Triclinic Hf3STe4Se from first principles

Hf3STe4Se was modelled from Hf3SSe5 (R3; itself made from HfSe2 by substitution) by replacing 80% of the Se by Te in an ordered pattern.

Method
The geometry is from r2SCAN+D3(BJ) (our DFT code, 500 eV cutoff). Single-point runs followed with the hybrid HSE06+D3(BJ) (our DFT code) and r2SCAN+D3(BJ)+SOC (our DFT code). Values from rVV10 (our DFT code) follow a separate relaxation.

Computing times, on virtual CPUs of a shared AMD EPYC server
Method | k-points | One run
r2SCAN+D3(BJ) (our DFT code) | 6×6×6 | 2.9 min on 2 CPUs
r2SCAN+D3(BJ) (GPAW) | 6×6×6 | not given
rVV10 (our DFT code) | 6×6×6 | 2.4 min on 2 CPUs
M11-L (VASP) | 6×6×6 | not given
r2SCAN+D3(BJ)+SOC (our DFT code) | 6×6×6 | 3.1 min on 8 CPUs
HSEsol (our DFT code) | 3×3×3 | 88 s on 2 CPUs
HSE06+D3(BJ) (our DFT code) | 3×3×3 | 91 s on 2 CPUs
One run is the wall time to compute the 9-atom cell from scratch, at fixed geometry with those k-points, plus any analysis of its bands, orbitals and charges, which differs between methods.

The formation energy's elemental references include the S8 molecule. The density of states is a broadened average over interpolated bands, and can be 20% or more from the value at the Fermi level itself.

Properties
Band gap (eV): r2SCAN+D3(BJ) gives 0.14, HSE06+D3(BJ) gives 0.39, rVV10 gives 0.00, r2SCAN+D3(BJ)+SOC gives 0.00
Formation energy (eV/atom): r2SCAN+D3(BJ) gives −1.219, rVV10 gives −0.989
Volume per atom (Å³): r2SCAN+D3(BJ) gives 29.04, rVV10 gives 29.56
Density of states within 0.4 eV of E_F (states/eV per atom): rVV10 gives 0.20, r2SCAN+D3(BJ)+SOC gives 0.15

Stability
Its r2SCAN+D3(BJ) energy of mixing from Hf3SSe5 and Hf3STe5 in the R3 structure is +4 meV/atom.

Structure
The crystal is triclinic (P1). Its primitive cell in fractional coordinates:
a, b, c = 7.638, 7.743, 7.799 Å; α, β, γ = 51.32°, 51.54°, 51.84°
S 0.073 0.0606 0.0655
Se 0.9193 0.268 0.5918
Te 0.435 0.4198 0.4144
Te 0.5639 0.9156 0.2561
Te 0.2454 0.5699 0.9203
Te 0.7591 0.7623 0.7484
Hf 0.3181 0.0054 0.6774
Hf 0.0011 0.6725 0.3302
Hf 0.6851 0.3259 0.9959